Magnetic moments of Ni2Zn2OF6 (Fd-3m)

The starting structure is that of Hg2Ni2OF6 (Fd-3m), with Hg replaced by Zn.

Method
VASP relaxed the atoms and the lattice in PBE+U, with PBE PAW potentials (O, F, Ni_pv, Zn), a 520 eV cutoff, Gaussian smearing of 0.05 eV, U = 6.2 eV on Ni d and 4×4×4 k-points along the computed cell's own vectors. r2SCAN was run once at that geometry, with no U, from the same starting spins. The spins are collinear and spin–orbit coupling is left out, so no moment has an orbital part. An atom's moment is the part within a sphere round it, so the atoms' moments needn't add up to the cell's. In a test, such moments on V to Ni lay typically 0.2 to 0.4 μB from measured ordered moments. In a test, a search of spin orders like the one below ended with antiparallel spins for three in four known antiferromagnets, and with parallel ones for seven in eight ferromagnets.

Computing times, on virtual CPUs of a shared Intel Xeon server
Method | k-points | Work | Runs | Total CPU time
PBE+U (VASP) | 4×4×4 | 1 cell of 22 atoms, relaxed | 6 | 4.5 h
r2SCAN (VASP) | 4×4×4 | 1 cell of 22 atoms, fixed geometry | 1 | 2.2 h
A total includes any relaxation, mostly from another method's geometry, and further runs for band edges, spin states, other properties or references, whose cells and meshes can differ.

The PBE+U formation energy is against the pure elements, each relaxed by the same method but with no U on Ni. It includes the fitted corrections of Wang et al. (2021) that the Materials Project uses: −0.687 eV for each O, −0.462 eV for each F and −2.541 eV for each Ni. In a test on known compounds, such values lay typically 0.05 eV per atom from measured enthalpies, and over 0.18 in one case of ten. It doesn't show whether the crystal is stable against other compounds.

Results
Property | Method and value
Net spin moment of the 22-atom cell | PBE+U gives 0.00 μB, r2SCAN gives 0.00 μB
Formation energy | PBE+U gives −2.191 eV/atom
Volume | PBE+U gives 11.36 Å³ per atom

In PBE+U the state given has antiparallel spins that cancel, and a gap at the computed k-points. Its spins started with sizes of 3 μB on Ni. The crystal was first relaxed from a start with parallel spins, and two other patterns of signs were then tried at that geometry. The lower lay 5 meV per atom of Ni below the first state, so it was relaxed in its turn and is the one given. The first had parallel spins, with a net moment of 8.00 μB for this cell. So small a difference leaves the true order open. The relaxation kept the symmetry of the atoms and their starting spins. Any distortions of under 0.02 Å were then averaged out.

Structure
The crystal is cubic (Fd-3m). Its 22-atom cell in extended XYZ format, in Å:
22
Lattice="0 4.9995 4.9995 4.9995 0 4.9995 4.9995 4.9995 0" pbc="T T T"
O 2.5 2.5 2.5
O 0 0 0
F 5 7.126 5
F 7.499 7.499 9.626
F 7.499 7.499 5.373
F 7.499 9.626 7.499
F 5.373 7.499 7.499
F 9.626 7.499 7.499
F 7.126 5 5
F 5 5 2.873
F 5 5 7.126
F 2.873 5 5
F 7.499 5.373 7.499
F 5 2.873 5
Ni 6.249 3.75 3.75
Ni 3.75 6.249 3.75
Ni 3.75 3.75 6.249
Ni 6.249 6.249 6.249
Zn 3.75 3.75 1.25
Zn 1.25 1.25 1.25
Zn 1.25 3.75 3.75
Zn 3.75 1.25 3.75

Spin moments in μB, in the same order of atoms:
PBE+U: 0.00 0.00 0.00 0.05 −0.05 0.00 0.00 0.00 0.00 0.05 −0.05 0.00 0.00 0.00 1.83 1.83 −1.83 −1.83 0.00 0.00 0.00 0.00
r2SCAN: 0.00 0.00 0.00 0.07 −0.07 0.00 0.00 0.00 0.00 0.07 −0.07 0.00 0.00 0.00 1.74 1.74 −1.74 −1.74 0.00 0.00 0.00 0.00